Relaxed structures: SiGe

In SiGe, one Ge atom in 15 (site 5 of 5) was replaced by S, As or Bi. All runs used one cell of 30 atoms, in which the atoms and the lattice relaxed.

S substituting for Ge (site 5 of 5) in SiGe (Cm), 1 in 15, relaxed in PBEsol (GPAW):
30
Lattice="-5.8753 -3.4139 -0.0167 -5.8772 3.4172 0.0281 0.0149 2.1716 -15.9491" pbc="T T T"
Si -7.823 -0.05 -14.376
Si -3.911 -0.053 -14.38
Si -5.873 3.401 -14.389
Ge -5.867 -1.185 -13.597
Ge -7.821 2.223 -13.608
Ge -3.917 2.224 -13.618
Si -5.868 -1.201 -11.198
Si -7.809 2.231 -11.198
Si -3.929 2.232 -11.207
Ge -9.773 1.083 -10.409
Ge -5.867 1.071 -10.396
Ge -1.964 1.082 -10.418
Ge -1.955 1.095 -7.958
Ge -9.781 1.096 -7.949
Ge -5.866 1.081 -7.936
Ge -7.834 -0.058 -7.086
Ge -3.898 -0.061 -7.087
Ge -5.869 3.355 -7.096
Si -7.842 -0.055 -4.672
Si -3.897 -0.058 -4.672
Si -5.871 3.367 -4.693
Si -5.87 -1.199 -4.003
Si -7.803 2.21 -3.93
Si -3.936 2.211 -3.941
Si -5.873 -1.251 -1.689
Si -7.844 2.276 -1.585
Si -3.89 2.28 -1.599
Ge -9.79 1.112 -0.783
S -5.884 1.13 -0.828
Ge -1.952 1.11 -0.791

As substituting for Ge (site 5 of 5) in SiGe (Cm), 1 in 15, relaxed in PBEsol (GPAW):
30
Lattice="-5.898 -3.4067 -0.0069 -5.9049 3.4187 0.0064 -0.003 2.2437 -15.9679" pbc="T T T"
Si -7.871 -0.014 -14.4
Si -3.934 -0.018 -14.4
Si -5.905 3.398 -14.378
Ge -5.903 -1.149 -13.618
Ge -7.878 2.255 -13.611
Ge -3.934 2.251 -13.611
Si -5.899 -1.156 -11.21
Si -7.863 2.271 -11.206
Si -3.943 2.267 -11.205
Ge -9.834 1.13 -10.418
Ge -5.904 1.121 -10.417
Ge -1.973 1.122 -10.418
Ge -9.835 1.136 -7.962
Ge -5.901 1.127 -7.953
Ge -1.967 1.128 -7.962
Ge -7.872 -0.009 -7.107
Ge -3.931 -0.013 -7.107
Ge -5.905 3.403 -7.106
Si -7.872 -0.004 -4.7
Si -3.929 -0.008 -4.7
Si -5.903 3.413 -4.696
Si -5.902 -1.134 -3.992
Si -7.861 2.266 -3.981
Si -3.949 2.262 -3.981
Si -5.901 -1.172 -1.65
Si -7.893 2.295 -1.642
Si -3.915 2.29 -1.642
Ge -9.833 1.14 -0.814
As -5.904 1.131 -0.846
Ge -1.976 1.132 -0.813

Bi substituting for Ge (site 5 of 5) in SiGe (Cm), 1 in 15, relaxed in PBEsol (GPAW):
30
Lattice="-5.9428 -3.4393 -0.0001 -5.9487 3.4495 0.0009 -0.0009 2.294 -16.0839" pbc="T T T"
Si -7.926 0.007 -14.482
Si -3.964 0.004 -14.483
Si -5.948 3.448 -14.282
Ge -5.945 -1.116 -13.655
Ge -7.959 2.285 -13.654
Ge -3.938 2.282 -13.655
Si -5.943 -1.136 -11.244
Si -7.941 2.301 -11.247
Si -3.951 2.297 -11.248
Ge -1.976 1.143 -10.464
Ge -9.916 1.15 -10.464
Ge -5.946 1.16 -10.492
Ge -1.976 1.148 -8.001
Ge -9.913 1.155 -8.001
Ge -5.945 1.157 -8.035
Ge -7.916 0.011 -7.182
Ge -3.974 0.007 -7.183
Ge -5.948 3.433 -7.172
Si -7.915 0.018 -4.772
Si -3.973 0.014 -4.773
Si -5.947 3.44 -4.763
Si -5.945 -1.163 -4.075
Si -7.949 2.313 -4.073
Si -3.948 2.309 -4.073
Si -5.944 -1.366 -1.739
Si -8.116 2.412 -1.741
Si -3.78 2.408 -1.741
Bi -5.948 1.144 -0.864
Ge -1.989 1.146 -0.813
Ge -9.907 1.152 -0.813
